Relaxed structures: Ta2NbAsP2

The outermost plane of Ta on both faces of a (010) film of Ta2NbAsP2 was replaced by V, Mo or W. The film has 18 atoms in its cell. They relaxed, at the in-plane lattice that an earlier step gave it.

A (010) film of Ta2NbAsP2, about 15 Å thick ({10-10} on the underlying hexagonal axes), relaxed in PBEsol:
18
Lattice="3.357 0 0 0 5.7485 0 0 0 26.3924" pbc="T T F"
P 1.678 0.006 6.497
Ta 0 1.729 6.773
As 1.678 2.939 8.24
Nb 0 4.918 8.198
P 1.678 0.006 9.894
Ta 0 1.884 9.929
P 1.678 2.879 11.534
Ta 0 4.763 11.479
As 1.678 0.007 13.196
Nb 0 1.983 13.196
P 1.678 2.879 14.858
Ta 0 4.763 14.913
P 1.678 0.006 16.498
Ta 0 1.884 16.463
As 1.678 2.939 18.152
Nb 0 4.918 18.194
Ta 0 1.729 19.62
P 1.678 0.006 19.896

A (010) film of Ta2NbAsP2, about 15 Å thick ({10-10} on the underlying hexagonal axes), relaxed in r2SCAN:
18
Lattice="3.357 0 0 0 5.7485 0 0 0 26.3924" pbc="T T F"
P 1.678 5.673 6.218
Ta 0 1.595 6.779
As 1.678 2.956 8.139
Nb 0 4.951 8.113
P 1.678 0.028 9.844
Ta 0 1.921 9.879
P 1.678 2.912 11.502
Ta 0 4.801 11.456
As 1.678 0.035 13.196
Nb 0 2.022 13.196
P 1.678 2.912 14.89
Ta 0 4.801 14.936
P 1.678 0.028 16.549
Ta 0 1.921 16.514
As 1.678 2.956 18.254
Nb 0 4.951 18.279
Ta 0 1.595 19.613
P 1.678 5.673 20.174

A (010) film of Ta2NbAsP2, about 15 Å thick ({10-10} on the underlying hexagonal axes), with V for the outermost Ta, spin-polarized, relaxed in PBEsol:
18
Lattice="3.357 0 0 0 5.7485 0 0 0 26.3996" pbc="T T F"
P 1.678 0.125 6.566
V 0 1.71 6.87
As 1.678 2.893 8.216
Nb 0 4.895 8.192
Ta 0 1.882 9.932
P 1.678 5.745 9.881
P 1.678 2.875 11.538
Ta 0 4.758 11.476
Nb 0 1.974 13.2
As 1.678 5.746 13.2
P 1.678 2.875 14.862
Ta 0 4.758 14.924
Ta 0 1.882 16.467
P 1.678 5.745 16.519
As 1.678 2.893 18.184
Nb 0 4.895 18.208
V 0 1.71 19.529
P 1.678 0.125 19.833

A (010) film of Ta2NbAsP2, about 15 Å thick ({10-10} on the underlying hexagonal axes), with V for the outermost Ta, spin-polarized, relaxed in r2SCAN (doubtful):
18
Lattice="3.357 0 0 0 5.7485 0 0 0 26.3996" pbc="T T F"
P 1.678 0.046 6.385
V 0 1.698 6.749
As 1.678 2.894 8.131
Nb 0 4.903 8.109
P 1.678 0.005 9.824
Ta 0 1.901 9.884
Ta 0 4.782 11.449
P 1.678 2.89 11.507
As 1.678 0.006 13.2
Nb 0 1.996 13.2
P 1.678 2.89 14.892
Ta 0 4.782 14.951
Ta 0 1.901 16.516
P 1.678 0.005 16.576
As 1.678 2.894 18.268
Nb 0 4.903 18.29
V 0 1.698 19.65
P 1.678 0.046 20.014

A (010) film of Ta2NbAsP2, about 15 Å thick ({10-10} on the underlying hexagonal axes), with Mo for the outermost Ta, relaxed in PBEsol:
18
Lattice="3.357 0 0 0 5.7485 0 0 0 26.3996" pbc="T T F"
P 1.678 0.142 6.572
Mo 0 1.776 6.812
Nb 0 4.898 8.182
As 1.678 2.924 8.254
Ta 0 1.863 9.916
P 1.678 5.73 9.882
P 1.678 2.845 11.537
Ta 0 4.731 11.468
Nb 0 1.948 13.2
As 1.678 5.719 13.2
P 1.678 2.845 14.863
Ta 0 4.731 14.931
Ta 0 1.863 16.484
P 1.678 5.73 16.518
As 1.678 2.924 18.146
Nb 0 4.898 18.218
Mo 0 1.776 19.588
P 1.678 0.142 19.828

A (010) film of Ta2NbAsP2, about 15 Å thick ({10-10} on the underlying hexagonal axes), with Mo for the outermost Ta, relaxed in r2SCAN:
18
Lattice="3.357 0 0 0 5.7485 0 0 0 26.3996" pbc="T T F"
P 1.678 0.123 6.435
Mo 0 1.764 6.721
Nb 0 4.906 8.101
As 1.678 2.917 8.173
P 1.678 5.731 9.831
Ta 0 1.873 9.864
Ta 0 4.742 11.443
P 1.678 2.848 11.506
Nb 0 1.959 13.2
As 1.678 5.718 13.2
P 1.678 2.848 14.893
Ta 0 4.742 14.956
Ta 0 1.873 16.536
P 1.678 5.731 16.568
As 1.678 2.917 18.227
Nb 0 4.906 18.298
Mo 0 1.764 19.678
P 1.678 0.123 19.965

A (010) film of Ta2NbAsP2, about 15 Å thick ({10-10} on the underlying hexagonal axes), with W for the outermost Ta, relaxed in PBEsol:
18
Lattice="3.357 0 0 0 5.7485 0 0 0 26.3996" pbc="T T F"
P 1.678 0.059 6.441
W 0 1.682 6.906
As 1.678 2.964 8.242
Nb 0 4.943 8.174
Ta 0 1.881 9.912
P 1.678 5.743 9.889
P 1.678 2.866 11.533
Ta 0 4.749 11.474
Nb 0 1.97 13.2
As 1.678 5.743 13.2
P 1.678 2.866 14.867
Ta 0 4.749 14.926
Ta 0 1.881 16.488
P 1.678 5.743 16.511
As 1.678 2.964 18.158
Nb 0 4.943 18.225
W 0 1.682 19.493
P 1.678 0.059 19.959

A (010) film of Ta2NbAsP2, about 15 Å thick ({10-10} on the underlying hexagonal axes), with W for the outermost Ta, relaxed in r2SCAN:
18
Lattice="3.357 0 0 0 5.7485 0 0 0 26.3996" pbc="T T F"
P 1.678 0.02 6.214
W 0 1.606 6.856
As 1.678 2.968 8.135
Nb 0 4.973 8.092
P 1.678 0.005 9.841
Ta 0 1.906 9.855
Ta 0 4.769 11.45
P 1.678 2.878 11.5
As 1.678 0.003 13.2
Nb 0 1.989 13.2
P 1.678 2.878 14.9
Ta 0 4.769 14.95
Ta 0 1.906 16.544
P 1.678 0.005 16.558
As 1.678 2.968 18.264
Nb 0 4.973 18.308
W 0 1.606 19.544
P 1.678 0.02 20.185
